Relaxed structures: In6P3AsSb2

In In6P3AsSb2, every As atom was replaced by N or Bi. Each began in the structure of In6P3AsSb2, and the atoms and the lattice relaxed within its symmetry.

In6P3AsSb2 (P3m1), relaxed in HSE06:
{"group": "P3m1", "cell": {"a": 4.344, "c": 21.384}, "sites": [["As", "1a", 0, 0, 0.9583], ["In", "1a", 0, 0, 0.3394], ["In", "1a", 0, 0, 0.8344], ["In", "1b", "1/3", "2/3", 0.4948], ["In", "1b", "1/3", "2/3", 0.999], ["In", "1c", "2/3", "1/3", 0.155], ["In", "1c", "2/3", "1/3", 0.6792], ["P", "1a", 0, 0, 0.4587], ["P", "1b", "1/3", "2/3", 0.1189], ["P", "1c", "2/3", "1/3", 0.7985], ["Sb", "1b", "1/3", "2/3", 0.6269], ["Sb", "1c", "2/3", "1/3", 0.2871]]}

In6P3NSb2 (P3m1), relaxed in HSE06:
{"group": "P3m1", "cell": {"a": 4.206, "c": 20.936}, "sites": [["In", "1a", 0, 0, 0.337], ["In", "1a", 0, 0, 0.8548], ["In", "1b", "1/3", "2/3", 0.4985], ["In", "1b", "1/3", "2/3", 0.9806], ["In", "1c", "2/3", "1/3", 0.1425], ["In", "1c", "2/3", "1/3", 0.693], ["N", "1a", 0, 0, 0.9574], ["P", "1a", 0, 0, 0.4583], ["P", "1b", "1/3", "2/3", 0.1039], ["P", "1c", "2/3", "1/3", 0.8131], ["Sb", "1b", "1/3", "2/3", 0.6329], ["Sb", "1c", "2/3", "1/3", 0.278]]}

In6P3NSb2 (P3m1), relaxed in HISS:
{"group": "P3m1", "cell": {"a": 4.181, "c": 20.757}, "sites": [["In", "1a", 0, 0, 0.3368], ["In", "1a", 0, 0, 0.8545], ["In", "1b", "1/3", "2/3", 0.4985], ["In", "1b", "1/3", "2/3", 0.9811], ["In", "1c", "2/3", "1/3", 0.1428], ["In", "1c", "2/3", "1/3", 0.6925], ["N", "1a", 0, 0, 0.9573], ["P", "1a", 0, 0, 0.4583], ["P", "1b", "1/3", "2/3", 0.104], ["P", "1c", "2/3", "1/3", 0.8131], ["Sb", "1b", "1/3", "2/3", 0.633], ["Sb", "1c", "2/3", "1/3", 0.2781]]}

In6P3BiSb2 (P3m1), relaxed in HSE06:
{"group": "P3m1", "cell": {"a": 4.414, "c": 21.801}, "sites": [["Bi", "1a", 0, 0, 0.9561], ["In", "1a", 0, 0, 0.3415], ["In", "1a", 0, 0, 0.8228], ["In", "1b", "1/3", "2/3", 0.0114], ["In", "1b", "1/3", "2/3", 0.4927], ["In", "1c", "2/3", "1/3", 0.1626], ["In", "1c", "2/3", "1/3", 0.6717], ["P", "1a", 0, 0, 0.4588], ["P", "1b", "1/3", "2/3", 0.1284], ["P", "1c", "2/3", "1/3", 0.7892], ["Sb", "1b", "1/3", "2/3", 0.6226], ["Sb", "1c", "2/3", "1/3", 0.2923]]}

In6P3BiSb2 (P3m1), relaxed in HISS:
{"group": "P3m1", "cell": {"a": 4.384, "c": 21.642}, "sites": [["Bi", "1a", 0, 0, 0.9563], ["In", "1a", 0, 0, 0.3413], ["In", "1a", 0, 0, 0.8233], ["In", "1b", "1/3", "2/3", 0.011], ["In", "1b", "1/3", "2/3", 0.4929], ["In", "1c", "2/3", "1/3", 0.1624], ["In", "1c", "2/3", "1/3", 0.6718], ["P", "1a", 0, 0, 0.4587], ["P", "1b", "1/3", "2/3", 0.1281], ["P", "1c", "2/3", "1/3", 0.7893], ["Sb", "1b", "1/3", "2/3", 0.6227], ["Sb", "1c", "2/3", "1/3", 0.2922]]}
